InAl4N5 (Imm2)

The starting structure is that of AlN (F-43m), with 1/5 of the Al replaced by In in one ordered arrangement.

Method
The geometry is from r2SCAN (our DFT code, 500 eV cutoff) under symmetry constraints. Single-point runs followed with the hybrid HSE06 (our DFT code).

Computing times, on virtual CPUs of a shared AMD EPYC server
Method | k-points | One run
r2SCAN (our DFT code) | 7×7×7 | 62 s on 1 CPU
r2SCAN+SOC (our DFT code) | 7×7×7 | 1.9 min on 1 CPU
PBEsol0 (VASP) | 4×4×4 | not given
HSE06 (our DFT code) | 5×5×5 | 79 s on 2 CPUs
One run is the wall time to compute the 10-atom cell from scratch, at fixed geometry with those k-points, plus any analysis of its bands, orbitals and charges, which differs between methods. Semilocal runs correct the energies, forces and stresses of HSE06 (our DFT code) for a coarse k-mesh, and a single run's time leaves them out.

For the thermal conductivity, force constants were fitted to randomly displaced supercells, with k-meshes of their own, for the phonons' Boltzmann equation with three-phonon, four-phonon and isotope scattering. The crystal is perfect, ordered and at its 0 K volume, and conduction and scattering by electrons are left out. With r2SCAN or PBEsol, half of about 90 measured crystals came within a fifth and nine in ten within a factor of 2, not counting the softest and most anharmonic, for which no value is given. A random alloy can conduct several times less than an ordered one, and tens of times less if its masses differ widely. A learned potential lacks long-range dipole forces, and is typically 10 to 25% from DFT. The HSE06 k-mesh is coarse, which can put its gap about 0.05 eV off.

Structure
The crystal is orthorhombic (Imm2). Its primitive cell in POSCAR format:
InAl4N5
1.0
-3.1627 0 0
0 0 -4.4814
1.5814 -7.9765 -2.2407
N Al In
5 4 1
Direct
0.612 0.6549 0.2241
0 0.1882 0
0.388 0.879 0.7759
0.7999 0.4596 0.5997
0.2001 0.0593 0.4003
0.1054 0.8943 0.2108
0.8946 0.1052 0.7892
0.2964 0.7065 0.5927
0.7036 0.2993 0.4073
0.5 0.5037 0

Properties
Method | Band gap (eV) | Formation energy (eV/atom) | Volume per atom (Å³) | Mean lattice thermal conductivity at 300 K (W/(m K))
r2SCAN | 2.66 | −1.270 | 11.31 | 83.1
HSE06 | 3.41 | n/a | n/a | n/a

In r2SCAN the gap is nearly direct; the valence edge is mainly N p.

Experiment
A sample of this composition has been made, with a cell that fits P63mc (Sakalauskas, 2012).

Stability
At 0 K, r2SCAN finds no imaginary vibration at the zone centre.